Relaxed structures: CdSiO3

Biaxial strain was applied to CdSiO3 in the (100) plane. Positive strain is tensile. Indices refer to the conventional cell of the ordered crystal (C2/m). The atoms and the rest of the lattice relaxed, so that the only stress is the imposed one.

CdSiO3 (C2/m), -1.5% biaxial strain in the (100) plane, relaxed in PBE (VASP):
{"group": "C2/m", "cell": {"a": 14.258, "b": 2.95, "c": 5.978, "beta": 95.0}, "sites": [["Cd", "4i", 0.1674, 0.5, 0.2985], ["O", "4i", 0.0316, 0.5, 0.7443], ["O", "4i", 0.143, 0, 0.031], ["O", "4i", 0.1683, 0, 0.5895], ["Si", "4i", 0.0919, 0, 0.7806]]}

CdSiO3 (C2/m), -3% biaxial strain in the (100) plane, relaxed in PBE (VASP):
{"group": "C2/m", "cell": {"a": 15.526, "b": 2.905, "c": 5.89, "beta": 92.39}, "sites": [["Cd", "4i", 0.1819, 0.5, 0.2921], ["O", "4i", 0.0447, 0.5, 0.747], ["O", "4i", 0.1463, 0, 0.0307], ["O", "4i", 0.1733, 0, 0.5875], ["Si", "4i", 0.0992, 0, 0.7811]]}

CdSiO3 (C2/m), -4.5% biaxial strain in the (100) plane, relaxed in PBE (VASP):
{"group": "C2/m", "cell": {"a": 16.924, "b": 2.86, "c": 5.801, "beta": 90.49}, "sites": [["Cd", "4i", 0.19, 0.5, 0.2928], ["O", "4i", 0.0576, 0.5, 0.7481], ["O", "4i", 0.1471, 0, 0.041], ["O", "4i", 0.1797, 0, 0.5957], ["Si", "4i", 0.1075, 0, 0.7867]]}

CdSiO3 (C2/m), -4.5% biaxial strain in the (100) plane, other dimensions held, relaxed in PBE (VASP):
{"group": "C2/m", "cell": {"a": 13.899, "b": 2.86, "c": 5.795, "beta": 96.27}, "sites": [["Cd", "4i", 0.1782, 0.5, 0.2791], ["O", "4i", 0.0196, 0.5, 0.7378], ["O", "4i", 0.1485, 0, 0.007], ["O", "4i", 0.1601, 0, 0.5669], ["Si", "4i", 0.0841, 0, 0.7623]]}
